Relaxed structures: InBPAs

In InBPAs, every In atom was replaced by Sb or Au. Each began in the structure of InBPAs, and the atoms and the lattice relaxed within its symmetry.

InBPAs (Pmm2), relaxed in MS-PBEl (VASP):
{"group": "Pmm2", "cell": {"a": 3.617, "b": 3.72, "c": 5.695}, "sites": [["As", "1b", 0, 0.5, 0.1904], ["B", "1a", 0, 0, 0.991], ["In", "1d", 0.5, 0.5, 0.5112], ["P", "1c", 0.5, 0, 0.8074]]}

InBPAs (Pmm2), relaxed in rev-vdW-DF2 (CP2K):
{"group": "Pmm2", "cell": {"a": 3.623, "b": 3.739, "c": 5.738}, "sites": [["As", "1b", 0, 0.5, 0.1887], ["B", "1a", 0, 0, 0.9904], ["In", "1d", 0.5, 0.5, 0.5126], ["P", "1c", 0.5, 0, 0.8084]]}

SbBPAs (Pmm2), unstable to distortion according to a learned potential, relaxed in PBEsol (our DFT code):
{"group": "Pmm2", "cell": {"a": 3.108, "b": 3.516, "c": 7.587}, "sites": [["As", "1b", 0, 0.5, 0.1266], ["B", "1a", 0, 0, 0.9675], ["P", "1c", 0.5, 0, 0.8232], ["Sb", "1d", 0.5, 0.5, 0.5827]]}

SbBPAs (Pmm2), unstable to distortion according to a learned potential, relaxed in MS-PBEl (VASP):
{"group": "Pmm2", "cell": {"a": 3.132, "b": 3.543, "c": 8.091}, "sites": [["As", "1b", 0, 0.5, 0.1121], ["B", "1a", 0, 0, 0.9609], ["P", "1c", 0.5, 0, 0.8259], ["Sb", "1d", 0.5, 0.5, 0.6011]]}

SbBPAs (Pmm2), unstable to distortion according to a learned potential, relaxed in rev-vdW-DF2 (CP2K):
{"group": "Pmm2", "cell": {"a": 3.15, "b": 3.571, "c": 7.705}, "sites": [["As", "1b", 0, 0.5, 0.126], ["B", "1a", 0, 0, 0.9655], ["P", "1c", 0.5, 0, 0.8247], ["Sb", "1d", 0.5, 0.5, 0.5837]]}

AuBPAs (Pmm2), relaxed in PBEsol (our DFT code):
{"group": "Pmm2", "cell": {"a": 3.18, "b": 3.34, "c": 6.048}, "sites": [["As", "1b", 0, 0.5, 0.1865], ["Au", "1d", 0.5, 0.5, 0.5225], ["B", "1a", 0, 0, 0.9862], ["P", "1c", 0.5, 0, 0.8048]]}

AuBPAs (Pmm2), relaxed in MS-PBEl (VASP):
{"group": "Pmm2", "cell": {"a": 3.201, "b": 3.378, "c": 6.021}, "sites": [["As", "1b", 0, 0.5, 0.1887], ["Au", "1d", 0.5, 0.5, 0.5219], ["B", "1a", 0, 0, 0.9856], ["P", "1c", 0.5, 0, 0.8037]]}

AuBPAs (Pmm2), relaxed in rev-vdW-DF2 (CP2K):
{"group": "Pmm2", "cell": {"a": 3.198, "b": 3.384, "c": 6.135}, "sites": [["As", "1b", 0, 0.5, 0.1851], ["Au", "1d", 0.5, 0.5, 0.5252], ["B", "1a", 0, 0, 0.9842], ["P", "1c", 0.5, 0, 0.8054]]}
